Ca6Ni2Sn7 (C2/m)

The starting structure is that of Ca6Cu2Sn7 (P-1), with Cu replaced by Ni.

VASP relaxed the atoms and the lattice in PBE, with PBE PAW potentials (Ca_pv, Ni_pv, Sn_d), a 520 eV cutoff, Gaussian smearing of 0.1 eV and 6×6×2 k-points along the computed cell's own vectors. The spins are collinear and spin–orbit coupling is left out, so no moment has an orbital part. An atom's moment is the part within a sphere round it, so the atoms' moments needn't add up to the cell's.

Computing times, on virtual CPUs of a shared Intel Xeon server
Method | k-points | Work | Runs | Total CPU time
PBE (VASP) | 6×6×2 | 1 cell of 15 atoms, relaxed | 3 | 3.6 h
A total includes any relaxation, mostly from another method's geometry, and further runs for band edges, spin states, other properties or references, whose cells and meshes can differ.

The PBE formation energy is against the pure elements, each relaxed by the same method, and has no fitted corrections. In a test on known compounds, such values lay typically 0.05 eV per atom from measured enthalpies, and over 0.18 in one case of ten. It doesn't show whether the crystal is stable against other compounds.

The crystal is monoclinic, C2/m (No. 12), with a = 14.206 Å, b = 4.610 Å, c = 12.162 Å, β = 93.6°. These and the sites are of the conventional cell, and the computed one has 15 atoms.

Element | Site | Position | Spin moment in PBE (μB)
Ca | 4i | 0.4602, 0, 0.2993 | 0.00
Ca | 4i | 0.1965, 0, 0.2974 | 0.00
Ca | 4i | 0.6365, 0, 0.0014 | 0.00
Ni | 4i | 0.1669, 0, 0.5988 | 0.00
Sn | 4i | 0.3383, 0, 0.5201 | 0.00
Sn | 4i | 0.1837, 0, 0.8156 | 0.00
Sn | 4i | 0.0119, 0, 0.1205 | 0.00
Sn | 2c | 0, 0, 1/2 | 0.00

Net spin moment of the 15-atom cell: PBE gives 0.00 μB
Formation energy: PBE gives −0.577 eV/atom
Volume: PBE gives 26.50 Å³ per atom

In PBE the state given has no atom with a moment of 0.1 μB or more, and no gap or one of under 0.1 eV. Its spins started with sizes of 1.5 μB on Ni. The crystal was first relaxed from a start with parallel spins, and one other pattern of signs was then tried at that geometry. That ended with much the same moments as the first. An order that wasn't tried may lie lower. The relaxation kept the symmetry of the atoms and their starting spins. Any distortions of under 0.02 Å were then averaged out. The crystal started in the space group P-1 and ended in C2/m.